Relaxed structures: PtSe2

Biaxial strain was applied to PtSe2 in the (0001) plane. Positive strain is tensile. The atoms and the rest of the lattice relaxed, so that the only stress is the imposed one.

PtSe2 (P-3m1), -1.2% biaxial strain in the (0001) plane, relaxed in PBE+D3(BJ) (GPAW):
{"group": "P-3m1", "cell": {"a": 3.726, "c": 4.887}, "sites": [["Pt", "1a", 0, 0, 0], ["Se", "2d", "1/3", "2/3", 0.2675]]}

PtSe2 (P-3m1), +1.2% biaxial strain in the (0001) plane, relaxed in PBE+D3(BJ) (GPAW):
{"group": "P-3m1", "cell": {"a": 3.817, "c": 4.729}, "sites": [["Pt", "1a", 0, 0, 0], ["Se", "2d", "1/3", "2/3", 0.2657]]}
